Crystal record: Ru2CoPtNi2 (P4mm)

Ru2CoPtNi2 was modelled from Fe2CoPtNi2 (P4mm; itself made from NiFe by substitution) by replacing Fe by Ru.

VASP relaxed the cell in PBEsol, with PBE PAW potentials (Co, Ni, Ru_pv, Pt), a 500 eV cutoff, Gaussian smearing of 0.1 eV. A copy was also relaxed with the machine-learned potential PET-OMat-S.

Computing times, on virtual CPUs of a shared AMD EPYC server
Method | k-points | One run
PBEsol (VASP) | 14×14×4 | not given
r2SCAN (our DFT code) | 14×14×4 | 4 min on 2 CPUs
PET-OMat-S | n/a | under 1 s on 1 CPU
One run is the wall time to compute the 6-atom cell from scratch, at fixed geometry with those k-points, plus any analysis of its bands, orbitals and charges, which differs between methods.

The anisotropy is the energy with the spins across an axis, as a mean over such directions, less that with them along it. Here that axis is the crystal's main axis of symmetry. It is the spin-orbit part alone, with no dipolar or shape energy, for a perfectly ordered crystal at 0 K, from the magnetic force theorem on a finer k-mesh than the one listed (in the first method, 25×25×6). In tests on 17 metals, PBEsol gave the measured sign for 16, but came within a factor of two for only 10. Bulk Ru2CoPtNi2 was computed with parallel spins. At its relaxed geometry under PBEsol, the lower of two antiparallel starts ends within 15 meV per magnetic atom, so the true order is left open.

Formation energy (eV/atom): PBEsol gives 0.073, PET-OMat-S gives 0.080
Spin moment per atom (μB): PBEsol gives 0.19
Volume per atom (Å³): PBEsol gives 12.16, PET-OMat-S gives 12.59
Magnetocrystalline anisotropy (positive for an easy axis), in meV/atom: PBEsol gives 0.012

It has no band gap in PBEsol, and the states at the Fermi level are mainly Ru d, Ni d and Co d. r2SCAN in our DFT code disagrees on the spin moment per atom, giving 0.46 μB. The hybrid HSE06 in our DFT code has no result, as its electronic state failed the program's own checks.

At 0 K, PBEsol in our DFT code finds no imaginary vibration at the zone centre. In PBEsol it is unstable against its elements.

Tetragonal, P4mm (No. 99), with a = 2.605 Å, c = 10.749 Å
Ru 1a (0, 0, 0.9989), 1a (0, 0, 0.6643)
Co 1b (1/2, 1/2, 0.5077)
Ni 1b (1/2, 1/2, 0.1603), 1b (1/2, 1/2, 0.8338)
Pt 1a (0, 0, 0.3350)